Relaxed structures: La2Sc2HfZrPt4

In La2Sc2HfZrPt4, every Sc atom was replaced by Li or Ti. Each began in the structure of La2Sc2HfZrPt4, and the atoms and the lattice relaxed within its symmetry.

La2Sc2HfZrPt4 (C222), relaxed in rev-vdW-DF2 (VASP):
{"group": "C222", "cell": {"a": 6.444, "b": 10.98, "c": 6.448}, "sites": [["Hf", "2b", 0, 0.5, 0], ["La", "4k", 0.25, 0.25, 0.7514], ["Pt", "8l", 0.2483, 0.3713, 0.2479], ["Sc", "2a", 0, 0, 0], ["Sc", "2c", 0, 0.5, 0.5], ["Zr", "2d", 0, 0, 0.5]]}

La2Sc2HfZrPt4 (C222), relaxed in OFR2 (VASP):
{"group": "C222", "cell": {"a": 6.421, "b": 10.932, "c": 6.423}, "sites": [["Hf", "2b", 0, 0.5, 0], ["La", "4k", 0.25, 0.25, 0.752], ["Pt", "8l", 0.2481, 0.3709, 0.2476], ["Sc", "2a", 0, 0, 0], ["Sc", "2c", 0, 0.5, 0.5], ["Zr", "2d", 0, 0, 0.5]]}

La2Sc2HfZrPt4 (C222), relaxed in r2SCAN+SOC (our DFT code):
{"group": "C222", "cell": {"a": 6.465, "b": 10.98, "c": 6.465}, "sites": [["Hf", "2b", 0, 0.5, 0], ["La", "4k", 0.25, 0.25, 0.7518], ["Pt", "8l", 0.2482, 0.3706, 0.2479], ["Sc", "2a", 0, 0, 0], ["Sc", "2c", 0, 0.5, 0.5], ["Zr", "2d", 0, 0, 0.5]]}

La2Sc2HfZrPt4 (C222), relaxed in HSEsol+SOC (our DFT code):
{"group": "C222", "cell": {"a": 6.431, "b": 10.817, "c": 6.428}, "sites": [["Hf", "2b", 0, 0.5, 0], ["La", "4k", 0.25, 0.25, 0.7515], ["Pt", "8l", 0.2487, 0.3703, 0.2485], ["Sc", "2a", 0, 0, 0], ["Sc", "2c", 0, 0.5, 0.5], ["Zr", "2d", 0, 0, 0.5]]}

La2Sc2HfZrPt4 (C222), relaxed in AM05 (SIESTA):
{"group": "C222", "cell": {"a": 6.403, "b": 10.852, "c": 6.408}, "sites": [["Hf", "2b", 0, 0.5, 0], ["La", "4k", 0.25, 0.25, 0.7511], ["Pt", "8l", 0.2482, 0.3709, 0.2478], ["Sc", "2a", 0, 0, 0], ["Sc", "2c", 0, 0.5, 0.5], ["Zr", "2d", 0, 0, 0.5]]}

La2Li2HfZrPt4 (C222), relaxed in PBEsol (our DFT code):
{"group": "C222", "cell": {"a": 5.756, "b": 12.342, "c": 5.741}, "sites": [["Hf", "2d", 0, 0, 0.5], ["La", "4k", 0.25, 0.25, 0.7506], ["Li", "2a", 0, 0, 0], ["Li", "2c", 0, 0.5, 0.5], ["Pt", "8l", 0.2486, 0.1385, 0.2521], ["Zr", "2b", 0, 0.5, 0]]}

La2Li2HfZrPt4 (C222), relaxed in r2SCAN+SOC (our DFT code):
{"group": "C222", "cell": {"a": 5.815, "b": 12.401, "c": 5.802}, "sites": [["Hf", "2d", 0, 0, 0.5], ["La", "4k", 0.25, 0.25, 0.7505], ["Li", "2a", 0, 0, 0], ["Li", "2c", 0, 0.5, 0.5], ["Pt", "8l", 0.2482, 0.1377, 0.2527], ["Zr", "2b", 0, 0.5, 0]]}

La2Li2HfZrPt4 (C222), relaxed in HSEsol+SOC (our DFT code):
{"group": "C222", "cell": {"a": 5.742, "b": 12.365, "c": 5.731}, "sites": [["Hf", "2d", 0, 0, 0.5], ["La", "4k", 0.25, 0.25, 0.7505], ["Li", "2a", 0, 0, 0], ["Li", "2c", 0, 0.5, 0.5], ["Pt", "8l", 0.2489, 0.1384, 0.252], ["Zr", "2b", 0, 0.5, 0]]}

La2Li2HfZrPt4 (C222), relaxed in AM05 (SIESTA):
{"group": "C222", "cell": {"a": 5.744, "b": 12.316, "c": 5.733}, "sites": [["Hf", "2d", 0, 0, 0.5], ["La", "4k", 0.25, 0.25, 0.7512], ["Li", "2a", 0, 0, 0], ["Li", "2c", 0, 0.5, 0.5], ["Pt", "8l", 0.2481, 0.1386, 0.253], ["Zr", "2b", 0, 0.5, 0]]}

La2Ti2HfZrPt4 (C222), relaxed in PBEsol (our DFT code):
{"group": "C222", "cell": {"a": 6.346, "b": 10.662, "c": 6.353}, "sites": [["Hf", "2b", 0, 0.5, 0], ["La", "4k", 0.25, 0.25, 0.751], ["Pt", "8l", 0.2493, 0.3746, 0.2491], ["Ti", "2a", 0, 0, 0], ["Ti", "2c", 0, 0.5, 0.5], ["Zr", "2d", 0, 0, 0.5]]}

La2Ti2HfZrPt4 (C222), relaxed in rev-vdW-DF2 (VASP):
{"group": "C222", "cell": {"a": 6.372, "b": 10.773, "c": 6.378}, "sites": [["Hf", "2b", 0, 0.5, 0], ["La", "4k", 0.25, 0.25, 0.7512], ["Pt", "8l", 0.2489, 0.3748, 0.2486], ["Ti", "2a", 0, 0, 0], ["Ti", "2c", 0, 0.5, 0.5], ["Zr", "2d", 0, 0, 0.5]]}

La2Ti2HfZrPt4 (C222), relaxed in OFR2 (VASP):
{"group": "C222", "cell": {"a": 6.34, "b": 10.736, "c": 6.349}, "sites": [["Hf", "2b", 0, 0.5, 0], ["La", "4k", 0.25, 0.25, 0.7517], ["Pt", "8l", 0.2487, 0.3747, 0.2484], ["Ti", "2a", 0, 0, 0], ["Ti", "2c", 0, 0.5, 0.5], ["Zr", "2d", 0, 0, 0.5]]}

La2Ti2HfZrPt4 (C222), relaxed in r2SCAN+SOC (our DFT code):
{"group": "C222", "cell": {"a": 6.381, "b": 10.806, "c": 6.382}, "sites": [["Hf", "2b", 0, 0.5, 0], ["La", "4k", 0.25, 0.25, 0.7513], ["Pt", "8l", 0.2489, 0.3746, 0.2487], ["Ti", "2a", 0, 0, 0], ["Ti", "2c", 0, 0.5, 0.5], ["Zr", "2d", 0, 0, 0.5]]}

La2Ti2HfZrPt4 (C222), relaxed in HSE06 (our DFT code):
{"group": "C222", "cell": {"a": 6.376, "b": 10.792, "c": 6.386}, "sites": [["Hf", "2b", 0, 0.5, 0], ["La", "4k", 0.25, 0.25, 0.751], ["Pt", "8l", 0.2495, 0.3749, 0.2494], ["Ti", "2a", 0, 0, 0], ["Ti", "2c", 0, 0.5, 0.5], ["Zr", "2d", 0, 0, 0.5]]}

La2Ti2HfZrPt4 (C222), relaxed in HSEsol+SOC (our DFT code):
{"group": "C222", "cell": {"a": 6.327, "b": 10.673, "c": 6.327}, "sites": [["Hf", "2b", 0, 0.5, 0], ["La", "4k", 0.25, 0.25, 0.751], ["Pt", "8l", 0.2493, 0.3744, 0.2492], ["Ti", "2a", 0, 0, 0], ["Ti", "2c", 0, 0.5, 0.5], ["Zr", "2d", 0, 0, 0.5]]}

La2Ti2HfZrPt4 (C222), relaxed in AM05 (SIESTA):
{"group": "C222", "cell": {"a": 6.33, "b": 10.657, "c": 6.334}, "sites": [["Hf", "2b", 0, 0.5, 0], ["La", "4k", 0.25, 0.25, 0.7507], ["Pt", "8l", 0.2489, 0.3743, 0.2486], ["Ti", "2a", 0, 0, 0], ["Ti", "2c", 0, 0.5, 0.5], ["Zr", "2d", 0, 0, 0.5]]}

La2Ti2HfZrPt4 (C222), held on the lattice of La2Sc2HfZrPt4, relaxed in r2SCAN (our DFT code):
{"group": "C222", "cell": {"a": 6.475, "b": 10.979, "c": 6.477}, "sites": [["Hf", "2b", 0, 0.5, 0], ["La", "4k", 0.25, 0.25, 0.7516], ["Pt", "8l", 0.249, 0.3763, 0.2486], ["Ti", "2a", 0, 0, 0], ["Ti", "2c", 0, 0.5, 0.5], ["Zr", "2d", 0, 0, 0.5]]}

La2Ti2HfZrPt4 (C222), held on the lattice of La2Sc2HfZrPt4, relaxed in PBEsol (our DFT code):
{"group": "C222", "cell": {"a": 6.421, "b": 10.854, "c": 6.426}, "sites": [["Hf", "2b", 0, 0.5, 0], ["La", "4k", 0.25, 0.25, 0.7513], ["Pt", "8l", 0.2492, 0.3755, 0.2489], ["Ti", "2a", 0, 0, 0], ["Ti", "2c", 0, 0.5, 0.5], ["Zr", "2d", 0, 0, 0.5]]}

La2Ti2HfZrPt4 (C222), held on the lattice of La2Sc2HfZrPt4, relaxed in r2SCAN+SOC (our DFT code):
{"group": "C222", "cell": {"a": 6.465, "b": 10.981, "c": 6.465}, "sites": [["Hf", "2b", 0, 0.5, 0], ["La", "4k", 0.25, 0.25, 0.7518], ["Pt", "8l", 0.2488, 0.3758, 0.2485], ["Ti", "2a", 0, 0, 0], ["Ti", "2c", 0, 0.5, 0.5], ["Zr", "2d", 0, 0, 0.5]]}

La2Ti2HfZrPt4 (C222), held on the lattice of La2Sc2HfZrPt4, relaxed in HSEsol+SOC (our DFT code):
{"group": "C222", "cell": {"a": 6.432, "b": 10.814, "c": 6.429}, "sites": [["Hf", "2b", 0, 0.5, 0], ["La", "4k", 0.25, 0.25, 0.7513], ["Pt", "8l", 0.2493, 0.3756, 0.2491], ["Ti", "2a", 0, 0, 0], ["Ti", "2c", 0, 0.5, 0.5], ["Zr", "2d", 0, 0, 0.5]]}

La2Ti2HfZrPt4 (C222), held on the lattice of La2Sc2HfZrPt4, relaxed in AM05 (SIESTA):
{"group": "C222", "cell": {"a": 6.403, "b": 10.853, "c": 6.408}, "sites": [["Hf", "2b", 0, 0.5, 0], ["La", "4k", 0.25, 0.25, 0.7513], ["Pt", "8l", 0.2487, 0.3751, 0.2482], ["Ti", "2a", 0, 0, 0], ["Ti", "2c", 0, 0.5, 0.5], ["Zr", "2d", 0, 0, 0.5]]}
